Relaxed structures: TaTiAl6

One point defect at a time was put into TaTiAl6: Ti-on-Al antisite (site 1 of 2); Ta-on-Al antisite (site 1 of 2); Al vacancy (site 2 of 2). The perfect cell has 24 atoms. Its lattice was held, and the atoms relaxed.

A neutral Ti-on-Al antisite (site 1 of 2) in TaTiAl6 (P-6m2), 24-atom cell, relaxed in PBEsol (GPAW):
24
Lattice="5.5669 0 4.6745 -2.7835 4.8211 4.6745 -2.7835 -4.8211 4.6745" pbc="T T T"
Al -1.377 0.795 2.337
Al 0.001 -1.605 2.405
Al 2.798 0.029 4.64
Ti -1.495 -2.351 4.675
Al 1.298 -2.415 4.652
Al -2.777 -0.004 4.688
Ti 0.069 0.091 4.67
Al -1.41 2.384 4.709
Al -1.393 -4.02 6.945
Ta 2.799 -1.618 6.931
Al 0.002 -1.601 6.956
Al -1.377 0.792 7.024
Al 1.409 0.783 7.026
Ta 0.043 3.189 7.012
Ta -2.766 -1.615 7.093
Al -4.179 0.799 7.067
Al 1.398 -2.415 9.335
Ti -0.046 0.026 9.349
Al 1.416 2.354 9.338
Al -1.331 -2.403 9.36
Al -2.826 0.083 9.372
Ti 2.739 4.716 9.354
Al 0.027 -1.612 11.673
Al -1.375 0.796 11.674

A neutral Ta-on-Al antisite (site 1 of 2) in TaTiAl6 (P-6m2), 24-atom cell, relaxed in PBEsol (GPAW):
24
Lattice="5.5669 0 4.6745 -2.7835 4.8211 4.6745 -2.7835 -4.8211 4.6745" pbc="T T T"
Al -1.383 0.798 2.337
Al 0.007 -1.602 2.394
Al 1.3 -2.424 4.643
Al 2.8 0.032 4.631
Ta -1.49 -2.354 4.675
Al -2.788 0.019 4.69
Ti 0.066 0.078 4.668
Al -1.411 2.381 4.718
Ta 2.796 -1.619 6.921
Al -1.393 -4.026 6.955
Al 0.005 -1.605 6.962
Al -1.372 0.794 7.02
Al 1.411 0.781 7.022
Ta 0.05 3.185 7.012
Ta -2.767 -1.612 7.103
Al -4.175 0.798 7.062
Al 1.373 -2.416 9.334
Ti -0.049 0.028 9.349
Al 1.417 2.357 9.337
Al -1.333 -2.406 9.361
Al -2.818 0.086 9.381
Ti 2.749 4.725 9.355
Al 0.029 -1.613 11.676
Al -1.374 0.791 11.678

A neutral Al vacancy (site 2 of 2) in TaTiAl6 (P-6m2), 24-atom cell, relaxed in PBEsol (GPAW):
23
Lattice="5.5669 0 4.6745 -2.7835 4.8211 4.6745 -2.7835 -4.8211 4.6745" pbc="T T T"
Al 1.429 0.778 2.341
Al -0.024 -1.622 2.357
Al -1.403 -2.428 4.649
Al 2.812 0.025 4.608
Al 1.385 -2.448 4.741
Al -2.784 0.014 4.688
Ti 0.003 -0.001 4.675
Al -1.404 2.404 4.661
Ti -2.764 4.794 4.673
Ta -2.735 -1.635 7.012
Al 0.041 -1.626 7.008
Ta 2.78 -1.527 7.012
Al -1.408 0.79 7.038
Al 1.393 0.831 6.992
Al 4.179 0.824 6.986
Ta -0.071 3.177 7.012
Al 1.396 -2.444 9.298
Al 1.375 2.42 9.349
Al -1.383 -2.392 9.375
Al -2.752 0.013 9.4
Ti 0.033 -0.003 9.351
Al -0.036 -1.559 11.677
Al 1.332 0.811 11.695
